Relaxed structures: Hf3TiPt6

In Hf3TiPt6, every Pt atom was replaced by Ni, Cu, Ir or Au. Each began in the structure of Hf3TiPt6, and the atoms and the lattice relaxed within its symmetry.

Hf3TiPt6 (Amm2), relaxed in SG4 (VASP):
{"group": "Amm2", "cell": {"a": 4.816, "b": 4.818, "c": 14.448}, "sites": [["Hf", "2a", 0, 0, 0.607], ["Hf", "2b", 0.5, 0, 0.1103], ["Hf", "2b", 0.5, 0, 0.8901], ["Pt", "2a", 0, 0, 0.0003], ["Pt", "2a", 0, 0, 0.1996], ["Pt", "2a", 0, 0, 0.8068], ["Pt", "2b", 0.5, 0, 0.3064], ["Pt", "2b", 0.5, 0, 0.4985], ["Pt", "2b", 0.5, 0, 0.695], ["Ti", "2a", 0, 0, 0.3859]]}

Hf3TiNi6 (Amm2), relaxed in PBEsol (VASP):
{"group": "Amm2", "cell": {"a": 4.509, "b": 4.512, "c": 13.668}, "sites": [["Hf", "2a", 0, 0, 0.607], ["Hf", "2b", 0.5, 0, 0.1115], ["Hf", "2b", 0.5, 0, 0.8896], ["Ni", "2a", 0, 0, 0.2065], ["Ni", "2a", 0, 0, 0.8008], ["Ni", "2a", 0, 0, 0.9979], ["Ni", "2b", 0.5, 0, 0.3021], ["Ni", "2b", 0.5, 0, 0.4978], ["Ni", "2b", 0.5, 0, 0.7006], ["Ti", "2a", 0, 0, 0.3862]]}

Hf3TiCu6 (Amm2), spin-polarized, relaxed in PBEsol (VASP):
{"group": "Amm2", "cell": {"a": 4.466, "b": 4.469, "c": 14.825}, "sites": [["Cu", "2a", 0, 0, 0.2142], ["Cu", "2a", 0, 0, 0.7935], ["Cu", "2a", 0, 0, 0.9927], ["Cu", "2b", 0.5, 0, 0.2944], ["Cu", "2b", 0.5, 0, 0.4932], ["Cu", "2b", 0.5, 0, 0.7109], ["Hf", "2a", 0, 0, 0.6052], ["Hf", "2b", 0.5, 0, 0.1079], ["Hf", "2b", 0.5, 0, 0.8938], ["Ti", "2a", 0, 0, 0.3941]]}

Hf3TiIr6 (Amm2), unstable to distortion according to a learned potential, relaxed in PBEsol (VASP):
{"group": "Amm2", "cell": {"a": 4.626, "b": 4.629, "c": 15.088}, "sites": [["Hf", "2a", 0, 0, 0.6037], ["Hf", "2b", 0.5, 0, 0.1073], ["Hf", "2b", 0.5, 0, 0.894], ["Ir", "2a", 0, 0, 0.1961], ["Ir", "2a", 0, 0, 0.8112], ["Ir", "2a", 0, 0, 0.9987], ["Ir", "2b", 0.5, 0, 0.3119], ["Ir", "2b", 0.5, 0, 0.4987], ["Ir", "2b", 0.5, 0, 0.6931], ["Ti", "2a", 0, 0, 0.3853]]}

Hf3TiIr6 (Amm2), unstable to distortion according to a learned potential, relaxed in SG4 (VASP):
{"group": "Amm2", "cell": {"a": 4.623, "b": 4.626, "c": 15.097}, "sites": [["Hf", "2a", 0, 0, 0.6037], ["Hf", "2b", 0.5, 0, 0.1072], ["Hf", "2b", 0.5, 0, 0.8941], ["Ir", "2a", 0, 0, 0.1963], ["Ir", "2a", 0, 0, 0.8108], ["Ir", "2a", 0, 0, 0.9986], ["Ir", "2b", 0.5, 0, 0.3115], ["Ir", "2b", 0.5, 0, 0.4987], ["Ir", "2b", 0.5, 0, 0.6934], ["Ti", "2a", 0, 0, 0.3856]]}

Hf3TiAu6 (Amm2), spin-polarized, unstable to distortion according to a learned potential, relaxed in PBEsol (VASP):
{"group": "Amm2", "cell": {"a": 4.874, "b": 4.876, "c": 15.071}, "sites": [["Au", "2a", 0, 0, 0.2015], ["Au", "2a", 0, 0, 0.8011], ["Au", "2a", 0, 0, 0.9982], ["Au", "2b", 0.5, 0, 0.302], ["Au", "2b", 0.5, 0, 0.4984], ["Au", "2b", 0.5, 0, 0.7001], ["Hf", "2a", 0, 0, 0.6044], ["Hf", "2b", 0.5, 0, 0.1076], ["Hf", "2b", 0.5, 0, 0.8939], ["Ti", "2a", 0, 0, 0.3928]]}

Hf3TiCu6 (Amm2), held on the lattice of Hf3TiPt6, spin-polarized, relaxed in r2SCAN (VASP):
{"group": "Amm2", "cell": {"a": 4.843, "b": 4.844, "c": 14.584}, "sites": [["Cu", "2a", 0, 0, 0.2072], ["Cu", "2a", 0, 0, 0.7941], ["Cu", "2a", 0, 0, 0.9992], ["Cu", "2b", 0.5, 0, 0.2966], ["Cu", "2b", 0.5, 0, 0.5007], ["Cu", "2b", 0.5, 0, 0.7048], ["Hf", "2a", 0, 0, 0.6033], ["Hf", "2b", 0.5, 0, 0.1083], ["Hf", "2b", 0.5, 0, 0.893], ["Ti", "2a", 0, 0, 0.3929]]}

Hf3TiCu6 (Amm2), held on the lattice of Hf3TiPt6, spin-polarized, relaxed in PBEsol (VASP):
{"group": "Amm2", "cell": {"a": 4.819, "b": 4.821, "c": 14.443}, "sites": [["Cu", "2a", 0, 0, 0.2077], ["Cu", "2a", 0, 0, 0.7957], ["Cu", "2a", 0, 0, 0.9972], ["Cu", "2b", 0.5, 0, 0.2978], ["Cu", "2b", 0.5, 0, 0.4978], ["Cu", "2b", 0.5, 0, 0.7046], ["Hf", "2a", 0, 0, 0.6037], ["Hf", "2b", 0.5, 0, 0.1084], ["Hf", "2b", 0.5, 0, 0.8935], ["Ti", "2a", 0, 0, 0.3935]]}
